Computed properties of Ba2LaCu2NbO8 (P4/mmm)

Ba2LaCu2NbO8 was derived from Ba2LaCu2TaO8 (P4/mmm) by replacing Ta by Nb.

Method
Structure relaxed by r2SCAN in the program VASP. Relaxed separately: PBEsol (VASP) and the machine-learned potential MACE-MPA-0.

Computing times, on virtual CPUs of a shared server
Method | k-points | One run
r2SCAN (VASP) | 8×8×3 | not given
r2SCAN (GPAW) | 8×8×3 | 11 min on 8 CPUs
PBEsol (VASP) | 8×8×3 | not given
SCAN (VASP) | 8×8×3 | not given
MACE-MPA-0 | n/a | under 1 s on 1 CPU
One run is the wall time to compute the 14-atom cell from scratch, at fixed geometry with those k-points, plus any analysis of its bands, orbitals and charges, which differs between methods.

The density of states is a broadened average over interpolated bands, and can be 20% or more from the value at the Fermi level itself. The orbitals' densities at the program's own Fermi level add up to more than the r2SCAN density of states. Two such values in three are over 10% too low, and some by half.

Structure
Tetragonal, P4/mmm (No. 123), with a = 3.976 Å, c = 12.013 Å
O 2h (1/2, 1/2, 0.1631), 4i (0, 1/2, 0.3696), 2f (0, 1/2, 0)
Cu 2h (1/2, 1/2, 0.3553)
Ba 2g (0, 0, 0.1937)
La 1b (0, 0, 1/2)
Nb 1c (1/2, 1/2, 0)

Properties
Property | Method and value
Formation energy (eV/atom) | r2SCAN gives −2.642, PBEsol gives −2.467
Volume per atom (Å³) | r2SCAN gives 13.57, PBEsol gives 13.26, MACE-MPA-0 gives 14.10
Bulk modulus (GPa) | MACE-MPA-0 gives 118
Density of states within 0.4 eV of E_F (states/eV per atom) | r2SCAN gives 0.14, PBEsol gives 0.16

It has no band gap in r2SCAN, and the states at the Fermi level are mainly Cu d and O p.

Stability
At 0 K, MACE-MPA-0 finds it unstable, with imaginary vibration in a supercell of 56 atoms (down to 119i cm⁻¹).